Relaxed structures: ScAlN2

One point defect at a time was put into ScAlN2: N vacancy (next to 2 Al and 4 Sc); Sc vacancy. The perfect cell has 32 atoms. Its lattice was held, and the atoms relaxed.

A neutral N vacancy (next to 2 Al and 4 Sc) in ScAlN2 (P4/mmm), 32-atom cell, relaxed in PBEsol (VASP):
{"group": "I4/mmm", "cell": {"a": 8.589, "c": 8.63}, "sites": [["Al", "4d", 0, 0.5, 0.25], ["Al", "4e", 0, 0, 0.237], ["Al", "8f", 0.25, 0.25, 0.25], ["N", "2a", 0, 0, 0], ["N", "4c", 0, 0.5, 0], ["N", "8h", 0.2482, 0.2482, 0.5], ["N", "16n", 0, 0.2491, 0.2503], ["Sc", "8i", 0, 0.2507, 0], ["Sc", "8j", 0, 0.253, 0.5]]}

A neutral Sc vacancy in ScAlN2 (P4/mmm), 32-atom cell, spin-polarized, relaxed in PBEsol (VASP):
{"group": "I4/mmm", "cell": {"a": 8.589, "c": 8.63}, "sites": [["Al", "16n", 0, 0.2441, 0.243], ["N", "4d", 0, 0.5, 0.25], ["N", "4e", 0, 0, 0.2519], ["N", "8f", 0.25, 0.25, 0.25], ["N", "8i", 0, 0.2561, 0], ["N", "8j", 0, 0.2489, 0.5], ["Sc", "2b", 0, 0, 0.5], ["Sc", "4c", 0, 0.5, 0], ["Sc", "8h", 0.2462, 0.2462, 0]]}
